Relaxed structures: NaAsF6

In NaAsF6, every Na atom was replaced by Li, K or Rb. Each began in the structure of NaAsF6, and the atoms and the lattice relaxed within its symmetry.

NaAsF6 (R-3), relaxed in PBE (VASP) (doubtful):
{"group": "R-3", "cell": {"a": 5.418, "c": 14.322}, "sites": [["As", "3a", 0, 0, 0], ["F", "18f", 0.0285, 0.7482, 0.0715], ["Na", "3b", 0, 0, 0.5]]}

KAsF6 (R-3), relaxed in PBE (VASP) (doubtful):
{"group": "R-3", "cell": {"a": 5.628, "c": 15.441}, "sites": [["As", "3a", 0, 0, 0], ["F", "18f", 0.0342, 0.2728, 0.9335], ["K", "3b", 0, 0, 0.5]]}

RbAsF6 (R-3), relaxed in PBE (VASP) (doubtful):
{"group": "R-3", "cell": {"a": 5.667, "c": 15.551}, "sites": [["As", "3a", 0, 0, 0], ["F", "18f", 0.0451, 0.5781, 0.6006], ["Rb", "3b", 0, 0, 0.5]]}
